Relaxed structures: KSrFe4As4

In KSrFe4As4, every K atom was replaced by Na, Rb or Cs. Each began in the structure of KSrFe4As4, and the atoms and the lattice relaxed within its symmetry.

KSrFe4As4 (C2/m), relaxed in AM05 (SIESTA):
{"group": "C2/m", "cell": {"a": 12.91, "b": 3.838, "c": 7.649, "beta": 107.22}, "sites": [["As", "4i", 0.144, 0.5, 0.8244], ["As", "4i", 0.1474, 0.5, 0.3215], ["Fe", "4i", 0.2482, 0, 0.8762], ["Fe", "4i", 0.2491, 0.5, 0.6266], ["K", "2c", 0, 0, 0.5], ["Sr", "2a", 0, 0, 0]]}

RbSrFe4As4 (C2/m), held on the lattice of KSrFe4As4, spin-polarized, relaxed in PBEsol (GPAW) (doubtful):
{"group": "C2/m", "cell": {"a": 12.849, "b": 3.846, "c": 7.666, "beta": 107.33}, "sites": [["As", "4i", 0.1454, 0.5, 0.8271], ["As", "4i", 0.1505, 0.5, 0.3214], ["Fe", "4i", 0.2473, 0, 0.8763], ["Fe", "4i", 0.2483, 0.5, 0.6269], ["Rb", "2c", 0, 0, 0.5], ["Sr", "2a", 0, 0, 0]]}
